Relaxed structures: HfTiO4

Biaxial strain was applied to HfTiO4 in the (001) plane. Positive strain is tensile. Indices refer to the conventional cell of the ordered crystal (C2/m). The atoms and the rest of the lattice relaxed, so that the only stress is the imposed one.

HfTiO4 (C2/m), +1.5% biaxial strain in the (001) plane, relaxed in PBEsol:
{"group": "C2/m", "cell": {"a": 12.835, "b": 3.921, "c": 6.692, "beta": 107.37}, "sites": [["Hf", "4i", 0.106, 0, 0.7127], ["O", "4i", 0.0611, 0, 0.3745], ["O", "4i", 0.133, 0, 0.0252], ["O", "4i", 0.1496, 0.5, 0.7156], ["O", "4i", 0.2342, 0.5, 0.3511], ["Ti", "4i", 0.1943, 0, 0.2956]]}

HfTiO4 (C2/m), +3% biaxial strain in the (001) plane, relaxed in PBEsol:
{"group": "C2/m", "cell": {"a": 13.024, "b": 3.979, "c": 6.65, "beta": 107.65}, "sites": [["Hf", "4i", 0.1064, 0, 0.7092], ["O", "4i", 0.0604, 0, 0.3712], ["O", "4i", 0.1355, 0, 0.0253], ["O", "4i", 0.1494, 0.5, 0.7124], ["O", "4i", 0.2358, 0.5, 0.3517], ["Ti", "4i", 0.196, 0, 0.2974]]}

HfTiO4 (C2/m), +4.5% biaxial strain in the (001) plane, relaxed in PBEsol:
{"group": "C2/m", "cell": {"a": 13.214, "b": 4.037, "c": 6.611, "beta": 107.89}, "sites": [["Hf", "4i", 0.1065, 0, 0.7055], ["O", "4i", 0.0597, 0, 0.3686], ["O", "4i", 0.1375, 0, 0.0252], ["O", "4i", 0.1496, 0.5, 0.7098], ["O", "4i", 0.2375, 0.5, 0.352], ["Ti", "4i", 0.1982, 0, 0.2985]]}

HfTiO4 (C2/m), +4.5% biaxial strain in the (001) plane, other dimensions held, relaxed in PBEsol:
{"group": "C2/m", "cell": {"a": 13.214, "b": 4.037, "c": 6.765, "beta": 107.75}, "sites": [["Hf", "4i", 0.1075, 0, 0.7056], ["O", "4i", 0.0601, 0, 0.3723], ["O", "4i", 0.1388, 0, 0.0245], ["O", "4i", 0.15, 0.5, 0.7102], ["O", "4i", 0.2371, 0.5, 0.3512], ["Ti", "4i", 0.1959, 0, 0.2938]]}
